Relaxed structures: IrAl

Hydrostatic pressure was applied to IrAl. The atoms and the lattice relaxed at each pressure.

IrAl (Pm-3m), relaxed in vdW-DF-C09 (SIESTA):
{"group": "Pm-3m", "cell": {"a": 3.004}, "sites": [["Al", "1a", 0, 0, 0], ["Ir", "1b", 0.5, 0.5, 0.5]]}

IrAl (Pm-3m), at 2 GPa, relaxed in PBE (VASP):
{"group": "Pm-3m", "cell": {"a": 3.007}, "sites": [["Al", "1a", 0, 0, 0], ["Ir", "1b", 0.5, 0.5, 0.5]]}

IrAl (Pm-3m), at 2 GPa, relaxed in LDA (Quantum ESPRESSO):
{"group": "Pm-3m", "cell": {"a": 2.961}, "sites": [["Al", "1a", 0, 0, 0], ["Ir", "1b", 0.5, 0.5, 0.5]]}

IrAl (Pm-3m), at 2 GPa, relaxed in vdW-DF-C09 (SIESTA):
{"group": "Pm-3m", "cell": {"a": 2.995}, "sites": [["Al", "1a", 0, 0, 0], ["Ir", "1b", 0.5, 0.5, 0.5]]}

IrAl (Pm-3m), at 4 GPa, relaxed in PBE (VASP):
{"group": "Pm-3m", "cell": {"a": 2.999}, "sites": [["Al", "1a", 0, 0, 0], ["Ir", "1b", 0.5, 0.5, 0.5]]}

IrAl (Pm-3m), at 4 GPa, relaxed in LDA (Quantum ESPRESSO):
{"group": "Pm-3m", "cell": {"a": 2.954}, "sites": [["Al", "1a", 0, 0, 0], ["Ir", "1b", 0.5, 0.5, 0.5]]}

IrAl (Pm-3m), at 4 GPa, relaxed in vdW-DF-C09 (SIESTA):
{"group": "Pm-3m", "cell": {"a": 2.987}, "sites": [["Al", "1a", 0, 0, 0], ["Ir", "1b", 0.5, 0.5, 0.5]]}

IrAl (Pm-3m), at 6 GPa, relaxed in PBE (VASP):
{"group": "Pm-3m", "cell": {"a": 2.991}, "sites": [["Al", "1a", 0, 0, 0], ["Ir", "1b", 0.5, 0.5, 0.5]]}

IrAl (Pm-3m), at 6 GPa, relaxed in LDA (Quantum ESPRESSO):
{"group": "Pm-3m", "cell": {"a": 2.947}, "sites": [["Al", "1a", 0, 0, 0], ["Ir", "1b", 0.5, 0.5, 0.5]]}

IrAl (Pm-3m), at 6 GPa, relaxed in vdW-DF-C09 (SIESTA):
{"group": "Pm-3m", "cell": {"a": 2.979}, "sites": [["Al", "1a", 0, 0, 0], ["Ir", "1b", 0.5, 0.5, 0.5]]}

IrAl (Pm-3m), at 8 GPa, relaxed in PBE (VASP):
{"group": "Pm-3m", "cell": {"a": 2.984}, "sites": [["Al", "1a", 0, 0, 0], ["Ir", "1b", 0.5, 0.5, 0.5]]}

IrAl (Pm-3m), at 8 GPa, relaxed in LDA (Quantum ESPRESSO):
{"group": "Pm-3m", "cell": {"a": 2.941}, "sites": [["Al", "1a", 0, 0, 0], ["Ir", "1b", 0.5, 0.5, 0.5]]}

IrAl (Pm-3m), at 8 GPa, relaxed in vdW-DF-C09 (SIESTA):
{"group": "Pm-3m", "cell": {"a": 2.973}, "sites": [["Al", "1a", 0, 0, 0], ["Ir", "1b", 0.5, 0.5, 0.5]]}
